Relaxed structures: Cd

Films of Cd were cut with (001), (100), (110) or (101) faces. Each has the bulk's composition, and bare surfaces. The in-plane lattice was held at the bulk's, and all atoms relaxed.

Cd (I4/mmm), relaxed in r2SCAN (VASP):
{"group": "I4/mmm", "cell": {"a": 3.905, "c": 2.917}, "sites": [["Cd", "2a", 0, 0, 0]]}

The (001) surface of Cd (I4/mmm), 13.1 Å film, relaxed in r2SCAN (VASP):
9
Lattice="3.9055 0 0 0 3.9055 0 0 0 24.6221" pbc="T T F"
Cd 1.953 1.953 6.488
Cd 0 0 7.659
Cd 1.953 1.953 9.413
Cd 0 0 10.749
Cd 1.953 1.953 12.311
Cd 0 0 13.874
Cd 1.953 1.953 15.209
Cd 0 0 16.963
Cd 1.953 1.953 18.134

The (001) surface of Cd (I4/mmm), 13.1 Å film, relaxed in PBEsol (Quantum ESPRESSO):
9
Lattice="3.8428 0 0 0 3.8428 0 0 0 24.6221" pbc="T T F"
Cd 1.921 1.921 6.511
Cd 0 0 7.708
Cd 1.921 1.921 9.421
Cd 0 0 10.771
Cd 1.921 1.921 12.311
Cd 0 0 13.851
Cd 1.921 1.921 15.201
Cd 0 0 16.914
Cd 1.921 1.921 18.111

The (100) surface of Cd (I4/mmm), 13.4 Å film, relaxed in r2SCAN (VASP):
7
Lattice="3.9055 0 0 0 2.9169 0 0 0 24.5111" pbc="T T F"
Cd 1.953 1.458 6.47
Cd 0 0 8.372
Cd 1.953 1.458 10.299
Cd 0 0 12.256
Cd 1.953 1.458 14.212
Cd 0 0 16.139
Cd 1.953 1.458 18.041

The (100) surface of Cd (I4/mmm), 13.4 Å film, relaxed in PBEsol (Quantum ESPRESSO):
7
Lattice="3.8428 0 0 0 2.8986 0 0 0 24.5111" pbc="T T F"
Cd 1.921 1.449 6.581
Cd 0 0 8.439
Cd 1.921 1.449 10.335
Cd 0 0 12.256
Cd 1.921 1.449 14.176
Cd 0 0 16.072
Cd 1.921 1.449 17.93

The (110) surface of Cd (I4/mmm), 13.6 Å film, relaxed in r2SCAN (VASP):
5
Lattice="2.9169 0 0 -1.4584 2.7616 0 0 0 23.8527" pbc="T T F"
Cd 1.458 0 6.386
Cd 0 0 9.187
Cd 1.458 0 11.926
Cd 0 0 14.666
Cd 1.458 0 17.467

The (110) surface of Cd (I4/mmm), 13.6 Å film, relaxed in PBEsol (Quantum ESPRESSO):
5
Lattice="2.8986 0 0 -1.4493 2.7173 0 0 0 23.8527" pbc="T T F"
Cd 1.449 0 6.501
Cd 0 0 9.24
Cd 1.449 0 11.926
Cd 0 0 14.612
Cd 1.449 0 17.351

The (101) surface of Cd (I4/mmm), 13.9 Å film, relaxed in r2SCAN (VASP):
6
Lattice="3.123 0.0076 0 -0.6884 3.0462 0 0 0 24.5818" pbc="T T F"
Cd 1.657 1.177 6.216
Cd 0.253 2.295 8.682
Cd 2.726 0.324 11.082
Cd 1.42 1.365 13.5
Cd 0.081 2.433 15.9
Cd 2.489 0.513 18.366

The (101) surface of Cd (I4/mmm), 13.9 Å film, relaxed in PBEsol (Quantum ESPRESSO):
6
Lattice="3.0796 0.0021 0 -0.6841 3.0027 0 0 0 24.5818" pbc="T T F"
Cd 1.759 1.055 6.303
Cd 0.309 2.211 8.731
Cd 2.713 0.295 11.1
Cd 1.372 1.363 13.482
Cd 0.013 2.447 15.851
Cd 2.327 0.602 18.279
